Relaxed structures: WNi7

In WNi7, one Ni atom in 21 (site 2 of 3) was replaced by Fe or Pt. All runs used one cell of 24 atoms, in which the atoms and the lattice relaxed.

Fe substituting for Ni (site 2 of 3) in WNi7 (P-6m2), 1 in 21, spin-polarized, relaxed in PBEsol:
24
Lattice="5.0066 -0.008 4.0512 -2.5102 4.3318 4.0512 -2.4981 -4.3268 4.0533" pbc="T T T"
W -2.498 -4.319 4.053
Ni 1.259 -2.163 4.054
Fe -1.282 -2.145 4.053
W -0.007 -0.005 4.052
Ni 2.499 -0.014 4.053
Ni -1.249 2.174 4.05
Ni -1.214 -3.601 6.077
Ni 1.24 -3.602 6.082
Ni 0.009 -1.476 6.075
Ni 2.513 -1.452 6.093
Ni -2.495 -1.446 6.063
Ni -3.726 0.735 6.081
Ni -1.269 0.731 6.075
Ni 1.275 0.732 6.078
Ni 3.736 0.725 6.077
Ni -2.497 2.856 6.079
Ni 0.003 2.88 6.077
Ni 2.499 2.853 6.076
Ni -1.262 -2.159 8.101
Ni 1.249 -2.155 8.102
Ni -2.506 -0.005 8.102
W -0.008 0.002 8.104
Ni 2.489 -0.008 8.105
Ni 1.237 2.169 8.107

Pt substituting for Ni (site 2 of 3) in WNi7 (P-6m2), 1 in 21, relaxed in PBEsol:
24
Lattice="5.0278 0.0136 4.0764 -2.5021 4.361 4.0764 -2.5255 -4.3743 4.0763" pbc="T T T"
Ni 1.284 0.718 2.064
Pt -1.274 -2.18 4.076
Ni 2.52 0.001 4.07
W 0.033 0.058 4.083
Ni -1.243 2.178 4.083
Ni 1.227 -3.622 6.116
Ni 0.018 -1.457 6.14
Ni 2.492 -1.427 6.071
Ni -1.278 0.735 6.113
Ni 3.754 0.749 6.115
Ni 1.28 0.753 6.114
Ni -2.482 2.891 6.089
Ni 0.019 2.906 6.115
Ni 2.513 2.89 6.116
Ni -2.546 -1.458 6.158
Ni 2.493 0.028 8.149
Ni -1.205 2.185 8.143
Ni 1.253 2.184 8.15
W 2.492 4.317 8.147
Ni -1.265 -2.177 8.156
Ni 1.222 -2.173 8.156
Ni -2.495 -0.049 8.162
W -0.003 0.002 8.153
Ni 1.271 0.713 10.166
